Relaxed structures: ScTaO4

One point defect at a time was put into strained ScTaO4: O vacancy (next to 1 Sc and 2 Ta); Sc-on-Ta antisite. The perfect cell has 24 atoms. Its lattice was held, and the atoms relaxed.

ScTaO4 (Cmmm), under -1.6% of biaxial strain in the (001) plane ({001} on the underlying tetragonal axes), relaxed in PBEsol (VASP):
{"group": "Cmmm", "cell": {"a": 6.553, "b": 6.742, "c": 3.143}, "sites": [["O", "4g", 0.2041, 0.5, 0], ["O", "4j", 0, 0.1876, 0.5], ["Sc", "2c", 0, 0.5, 0.5], ["Ta", "2a", 0, 0, 0]]}

A neutral O vacancy (next to 1 Sc and 2 Ta) in ScTaO4 (Cmmm), under -1.6% of biaxial strain in the (001) plane ({001} on the underlying tetragonal axes), 24-atom cell, relaxed in PBEsol (VASP):
{"group": "Imm2", "cell": {"a": 6.553, "b": 12.572, "c": 6.742}, "sites": [["O", "2a", 0, 0, 0.8242], ["O", "2b", 0, 0.5, 0.1981], ["O", "2b", 0, 0.5, 0.8193], ["O", "4d", 0, 0.2502, 0.1891], ["O", "4d", 0, 0.2577, 0.8107], ["O", "8e", 0.2021, 0.1231, 0.5038], ["O", "8e", 0.206, 0.375, 0.5005], ["Sc", "2a", 0, 0, 0.4676], ["Sc", "2b", 0, 0.5, 0.5135], ["Sc", "4d", 0, 0.2496, 0.4952], ["Ta", "4d", 0, 0.1302, 0.9797], ["Ta", "4d", 0, 0.3766, 0.0115]]}

A neutral Sc-on-Ta antisite in ScTaO4 (Cmmm), under -1.6% of biaxial strain in the (001) plane ({001} on the underlying tetragonal axes), 24-atom cell, spin-polarized, relaxed in PBEsol (VASP):
{"group": "Immm", "cell": {"a": 6.553, "b": 6.742, "c": 12.572}, "sites": [["O", "4e", 0.196, 0, 0], ["O", "4f", 0.2038, 0, 0.5], ["O", "8l", 0, 0.3068, 0.3665], ["O", "8l", 0, 0.3111, 0.123], ["O", "8m", 0.2039, 0, 0.2517], ["Sc", "2b", 0, 0.5, 0.5], ["Sc", "4i", 0, 0, 0.1246], ["Sc", "4i", 0, 0, 0.3754], ["Ta", "2d", 0, 0.5, 0], ["Ta", "4j", 0, 0.5, 0.2536]]}
